Ga3AsN2P2 (P3m1)

This crystal was built from Ga3AlN2P2 (P3m1; itself made from GaN by substitution) by replacing Al by As.

How was it computed?
VASP relaxed the cell in r2SCAN, with PBE PAW potentials (N, P, Ga_d, As), a 520 eV cutoff, Gaussian smearing of 0.1 eV. A copy was also relaxed with PBEsol (VASP) and the machine-learned potential MACE-MPA-0.

Computing times, on virtual CPUs of a shared Intel Xeon server
Method | k-points | One run
r2SCAN (VASP) | 13×13×4 | 4.3 min on 2 CPUs
PBEsol (VASP) | 13×13×4 | 2.7 min on 1 CPU
LAK (VASP) | 13×13×4 | 6.7 min on 2 CPUs
HSE06 (VASP) | 7×7×2 | 7.8 min on 16 CPUs
MACE-MPA-0 | n/a | under 1 s on 1 CPU
One run is the wall time to compute the 8-atom cell from scratch, at fixed geometry with those k-points, plus any analysis of its bands, orbitals and charges, which differs between methods.

A machine-learned potential finds that this structure, once disturbed, distorts and gains at least 27 meV per atom. The formation energy's elemental references include orthorhombic P. The density of states is a broadened average over interpolated bands, and can be 20% or more from the value at the Fermi level itself.

Where are the atoms?
data_Ga3AsN2P2
_symmetry_space_group_name_H-M 'P3m1'
_symmetry_Int_Tables_number 156
_cell_length_a 3.426
_cell_length_b 3.426
_cell_length_c 13.286
_cell_angle_alpha 90
_cell_angle_beta 90
_cell_angle_gamma 120
loop_
_atom_site_label
_atom_site_fract_x
_atom_site_fract_y
_atom_site_fract_z
N1 0 0 0.8137
N2 0.3333 0.6667 0.9803
As1 0.3333 0.6667 0.2358
P1 0.3333 0.6667 0.5943
P2 0 0 0.3325
Ga1 0.3333 0.6667 0.808
Ga2 0 0 0.5156
Ga3 0 0 0.9698

What does the calculation predict?
Property | Method and value
Formation energy (eV/atom) | r2SCAN gives −0.075, PBEsol gives −0.048, MACE-MPA-0 gives −0.086
Volume per atom (Å³) | r2SCAN gives 16.89, PBEsol gives 15.93, MACE-MPA-0 gives 17.48
Density of states at E_F (states/eV per atom) | r2SCAN gives 0.20, PBEsol gives 0.23

It has no band gap in r2SCAN.

What is known of its stability?
At 0 K, MACE-MPA-0 finds almost no stiffness against one strain.